Relaxed structures: Ca2TiSnO6

In Ca2TiSnO6, every Ti atom was replaced by Zr, Nb or Pb. Each began in the structure of Ca2TiSnO6, and the atoms and the lattice relaxed within its symmetry.

Ca2ZrSnO6 (Pmm2), unstable to distortion according to a learned potential, relaxed in PBE (VASP):
{"group": "Pmm2", "cell": {"a": 4.071, "b": 8.135, "c": 4.268}, "sites": [["Ca", "2g", 0, 0.2541, 0.1136], ["O", "1a", 0, 0, 0.424], ["O", "1b", 0, 0.5, 0.4379], ["O", "1c", 0.5, 0, 0.9772], ["O", "1d", 0.5, 0.5, 0.9844], ["O", "2h", 0.5, 0.2522, 0.4421], ["Sn", "1d", 0.5, 0.5, 0.5101], ["Zr", "1c", 0.5, 0, 0.5147]]}

Ca2NbSnO6 (Pmm2), unstable to distortion according to a learned potential, relaxed in PBE (VASP):
{"group": "Pmm2", "cell": {"a": 4.073, "b": 8.132, "c": 4.17}, "sites": [["Ca", "2g", 0, 0.2518, 0.1046], ["Nb", "1c", 0.5, 0, 0.5118], ["O", "1a", 0, 0, 0.4866], ["O", "1b", 0, 0.5, 0.4389], ["O", "1c", 0.5, 0, 0.9778], ["O", "1d", 0.5, 0.5, 0.9851], ["O", "2h", 0.5, 0.2408, 0.425], ["Sn", "1d", 0.5, 0.5, 0.5006]]}

Ca2PbSnO6 (Pmm2), held on the lattice of Ca2TiSnO6, relaxed in PBE (VASP):
{"group": "Pmm2", "cell": {"a": 3.952, "b": 7.863, "c": 4.206}, "sites": [["Ca", "2g", 0, 0.2588, 0.0964], ["O", "1a", 0, 0, 0.3956], ["O", "1b", 0, 0.5, 0.4624], ["O", "1c", 0.5, 0, 0.0057], ["O", "1d", 0.5, 0.5, 0.9991], ["O", "2h", 0.5, 0.2572, 0.422], ["Pb", "1c", 0.5, 0, 0.5314], ["Sn", "1d", 0.5, 0.5, 0.5288]]}
